Crystal record: Na2MnSiSe4 (I-4)

The starting structure is a calculated one from the Alexandria database (agm002293872).

PBEsol: plane-wave DFT (our DFT code), gave the structure
HSE06: hybrid DFT (our DFT code), relaxed for itself
SevenNet-l3i5: machine-learned potential, relaxed for itself

Computing times, on virtual CPUs of a shared AMD EPYC server
Method | k-points | One run
PBEsol (our DFT code) | 5×5×5 | 61 s on 1 CPU
r2SCAN (our DFT code) | 5×5×5 | 51 s on 1 CPU
r2SCAN0 (our DFT code) | 3×3×3 | 1.8 min on 2 CPUs
HSE06 (our DFT code) | 3×3×3 | 74 s on 2 CPUs
HSE06 (VASP) | 3×3×3 | not given
SevenNet-l3i5 | n/a | under 1 s on 1 CPU
PBEsol+DMFT (w2dynamics) | 6×6×6 | not given
One run is the wall time to compute the 8-atom cell from scratch, at fixed geometry with those k-points, plus any analysis of its bands, orbitals and charges, which differs between methods. Semilocal runs correct the energies, forces and stresses of r2SCAN0 (our DFT code), HSE06 (our DFT code) and HSE06 (VASP) for a coarse k-mesh, and a single run's time leaves them out. DMFT's k-points and times are for primitive cells, which can have fewer atoms, and one run covers its bands and all the iterations of its loop.

The formation energy's elemental references include antiferromagnetic fcc Mn. The HSE06 k-mesh is coarse, which can put its gap about 0.1 eV off. Bulk Na2MnSiSe4 was computed with parallel spins. At its relaxed geometry under PBEsol, the lower of two antiparallel starts ends about 25 meV per magnetic atom lower, so the moment, gap and stability given are not the ground state's.

The crystal is tetragonal (I-4). Its primitive cell in POSCAR format:
Na2MnSiSe4
1.0
-3.3738 3.3738 4.4865
3.3738 -3.3738 4.4865
3.3738 3.3738 -4.4865
Na Si Mn Se
2 1 1 4
Direct
0 0 0
0.25 0.75 0.5
0.75 0.25 0.5
0.5 0.5 0
0.4342 0.894 0.0934
0.106 0.1994 0.5402
0.8006 0.3408 0.9066
0.6592 0.5658 0.4598

Property | PBEsol | HSE06 | SevenNet-l3i5
Band gap (eV) | 0.65 | 2.90 | n/a
Formation energy (eV/atom) | −0.678 | −0.975 | −0.759
Spin moment per atom (μB) | 0.62 | 0.62 | n/a
Volume per atom (Å³) | 25.53 | 27.12 | 27.54
Bulk modulus (GPa) | n/a | n/a | 28
Harmonic-mean electron mass (m_e) | 0.875 | 0.832 | n/a

In PBEsol the valence edge is mainly Se p and Mn d; the conduction edge is mainly Mn d. r2SCAN0 typically makes a semiconductor's gap 0.7 eV too wide. The hybrid r2SCAN0 in our DFT code disagrees on the band gap, giving 4.03 eV. OFR2 in the program VASP has no result, as it failed a test of convergence. Dynamical mean-field theory (PBEsol+DMFT in w2dynamics; U = 6 eV and J = 0.76 eV on Mn d; a static U of 3 eV on Se p) describes the paramagnet at 600 K. Such results depend on U and J, and a gap is typically 0.6 eV off. The paramagnet is an insulator, whose states are 27% Mn d just below the gap and 9% just above. It has a gap of about 2.5 eV and unscreened d moments of up to 4.8 μB.

At 0 K, PBEsol finds it unstable against strain, though PBEsol in the program GPAW finds no imaginary vibration at the zone centre.